Relaxed structures: Ga5PAs4

Biaxial strain was applied to Ga5PAs4 in the (0001) plane. Positive strain is tensile. Indices refer to the conventional cell of the ordered crystal (R3m). On the cubic axes of the simpler crystal in which P and As aren't told apart, (0001) is of the type {111}. The atoms and the rest of the lattice relaxed, so that the only stress is the imposed one.

Ga5PAs4 (R3m), -0.5% biaxial strain in the (0001) plane, relaxed in PBE (VASP):
{"group": "R3m", "cell": {"a": 4.01, "c": 49.458}, "sites": [["As", "3a", 0, 0, 0.2503], ["As", "3a", 0, 0, 0.4488], ["As", "3a", 0, 0, 0.6511], ["As", "3a", 0, 0, 0.8495], ["Ga", "3a", 0, 0, 0.0017], ["Ga", "3a", 0, 0, 0.2001], ["Ga", "3a", 0, 0, 0.3984], ["Ga", "3a", 0, 0, 0.6009], ["Ga", "3a", 0, 0, 0.7993], ["P", "3a", 0, 0, 0.05]]}

Ga5PAs4 (R3m), +0.5% biaxial strain in the (0001) plane, relaxed in PBE (VASP):
{"group": "R3m", "cell": {"a": 4.05, "c": 49.251}, "sites": [["As", "3a", 0, 0, 0.2504], ["As", "3a", 0, 0, 0.4489], ["As", "3a", 0, 0, 0.6512], ["As", "3a", 0, 0, 0.8497], ["Ga", "3a", 0, 0, 0.0015], ["Ga", "3a", 0, 0, 0.1999], ["Ga", "3a", 0, 0, 0.3984], ["Ga", "3a", 0, 0, 0.6007], ["Ga", "3a", 0, 0, 0.7992], ["P", "3a", 0, 0, 0.05]]}

Ga5PAs4 (R3m), +1% biaxial strain in the (0001) plane, other dimensions held, relaxed in PBE (VASP):
{"group": "R3m", "cell": {"a": 4.07, "c": 49.354}, "sites": [["As", "3a", 0, 0, 0.1503], ["As", "3a", 0, 0, 0.3488], ["As", "3a", 0, 0, 0.5511], ["As", "3a", 0, 0, 0.7495], ["Ga", "3a", 0, 0, 0.2008], ["Ga", "3a", 0, 0, 0.3993], ["Ga", "3a", 0, 0, 0.6017], ["Ga", "3a", 0, 0, 0.8001], ["Ga", "3a", 0, 0, 0.9985], ["P", "3a", 0, 0, 0.95]]}
